Relaxed structures: TiO2

Biaxial strain was applied to TiO2 in the (010) plane. Positive strain is tensile. The atoms and the rest of the lattice relaxed, so that the only stress is the imposed one.

TiO2 (Pbca), -1.6% biaxial strain in the (010) plane, relaxed in PBEsol (VASP):
{"group": "Pbca", "cell": {"a": 5.044, "b": 9.34, "c": 5.356}, "sites": [["O", "8c", 0.0363, 0.7313, 0.8861], ["O", "8c", 0.1862, 0.5114, 0.6504], ["Ti", "8c", 0.1369, 0.1288, 0.9097]]}

TiO2 (Pbca), -0.8% biaxial strain in the (010) plane, relaxed in PBEsol (VASP):
{"group": "Pbca", "cell": {"a": 5.085, "b": 9.257, "c": 5.4}, "sites": [["O", "8c", 0.0358, 0.7307, 0.8884], ["O", "8c", 0.1854, 0.5109, 0.6494], ["Ti", "8c", 0.1376, 0.1289, 0.9067]]}

TiO2 (Pbca), +0.8% biaxial strain in the (010) plane, relaxed in PBEsol (VASP):
{"group": "Pbca", "cell": {"a": 5.167, "b": 9.091, "c": 5.487}, "sites": [["O", "8c", 0.0349, 0.7294, 0.893], ["O", "8c", 0.1835, 0.51, 0.6475], ["Ti", "8c", 0.1389, 0.129, 0.9015]]}

TiO2 (Pbca), +1.6% biaxial strain in the (010) plane, relaxed in PBEsol (VASP):
{"group": "Pbca", "cell": {"a": 5.208, "b": 9.009, "c": 5.531}, "sites": [["O", "8c", 0.0347, 0.7288, 0.8949], ["O", "8c", 0.1827, 0.5096, 0.6464], ["Ti", "8c", 0.1396, 0.129, 0.8993]]}

TiO2 (Pbca), +1.6% biaxial strain in the (010) plane, other dimensions held, relaxed in PBEsol (VASP):
{"group": "Pbca", "cell": {"a": 5.208, "b": 9.173, "c": 5.531}, "sites": [["O", "8c", 0.035, 0.7288, 0.8942], ["O", "8c", 0.1814, 0.5107, 0.6467], ["Ti", "8c", 0.1378, 0.129, 0.9045]]}
